Relaxed structures: MoAg6

A uniaxial stress strained MoAg6 along [111]. Positive strain is tensile. The atoms and the rest of the lattice relaxed, so that the only stress is the imposed one.

MoAg6 (Fm-3m), -0.5% uniaxial strain along [111], spin-polarized, relaxed in PBEsol (ABINIT):
{"group": "R-3m", "cell": {"a": 5.703, "c": 13.873}, "sites": [["Ag", "9d", 0, 0.5, 0.5], ["Ag", "9e", 0, 0.5, 0], ["Mo", "3a", 0, 0, 0]]}

MoAg6 (Fm-3m), -1% uniaxial strain along [111], spin-polarized, relaxed in PBEsol (ABINIT):
{"group": "R-3m", "cell": {"a": 5.713, "c": 13.803}, "sites": [["Ag", "9d", 0, 0.5, 0.5], ["Ag", "9e", 0, 0.5, 0], ["Mo", "3a", 0, 0, 0]]}

MoAg6 (Fm-3m), -1.5% uniaxial strain along [111], spin-polarized, relaxed in PBEsol (ABINIT):
{"group": "R-3m", "cell": {"a": 5.724, "c": 13.734}, "sites": [["Ag", "9d", 0, 0.5, 0.5], ["Ag", "9e", 0, 0.5, 0], ["Mo", "3a", 0, 0, 0]]}

MoAg6 (Fm-3m), -1.5% uniaxial strain along [111], other dimensions held, spin-polarized, relaxed in PBEsol (ABINIT):
{"group": "R-3m", "cell": {"a": 5.692, "c": 13.734}, "sites": [["Ag", "9d", 0, 0.5, 0.5], ["Ag", "9e", 0, 0.5, 0], ["Mo", "3a", 0, 0, 0]]}
